Computed properties of Ca2ZnNAs (P4/mmm)

The starting structure is a calculated one from the Alexandria database (agm001652140).

How was it computed?
The geometry is from r2SCAN (our DFT code, 500 eV cutoff) under symmetry constraints. Values from PBEsol (our DFT code), the machine-learned potential PET-OMAD-S and the hybrid HSE06 (our DFT code) follow a separate relaxation.

Computing times, on virtual CPUs of a shared AMD EPYC server
Method | k-points | One run
r2SCAN (our DFT code) | 8×8×10 | 31 s on 1 CPU
r2SCAN (GPAW) | 8×8×10 | not given
PBEsol (our DFT code) | 8×8×10 | 25 s on 1 CPU
LAK (VASP) | 8×8×10 | not given
OFR2 (VASP) | 8×8×10 | not given
HSE06 (our DFT code) | 8×8×10 | 38 s on 6 CPUs
PET-OMAD-S | n/a | under 1 s on 1 CPU
One run is the wall time to compute the 5-atom cell from scratch, at fixed geometry with those k-points, plus any analysis of its bands, orbitals and charges, which differs between methods.

HSE06 tends to make a metal's bands too wide and its moments too large, so a GGA is often nearer to measurement. The density of states is a broadened average over interpolated bands, and can be 20% or more from the value at the Fermi level itself. The k-mesh alone can make changes of about 3% in the density of states, so its trend here is hardly resolved.

What does the calculation predict?
Formation energy (eV/atom): r2SCAN gives −0.965, PBEsol gives −0.856, PET-OMAD-S gives −0.865, HSE06 gives −0.845
Bulk modulus (GPa): PBEsol gives 77, PET-OMAD-S gives 74, HSE06 gives 77
Density of states within 0.4 eV of E_F (states/eV per atom): r2SCAN gives 0.09, PBEsol gives 0.11, HSE06 gives 0.06
Shear modulus (GPa): PBEsol gives 55, PET-OMAD-S gives 53, HSE06 gives 58

What is known of its stability?
At 0 K, PBEsol finds no imaginary vibration at the zone centre, though PET-OMAD-S finds a vibration that is very soft or unstable.

Where are the atoms?
The crystal is tetragonal, P4/mmm (No. 123), with a = 4.868 Å, c = 3.901 Å. Its sites are N 1b (0, 0, 1/2); Ca 2e (0, 1/2, 1/2); Zn 1a (0, 0, 0); As 1c (1/2, 1/2, 0).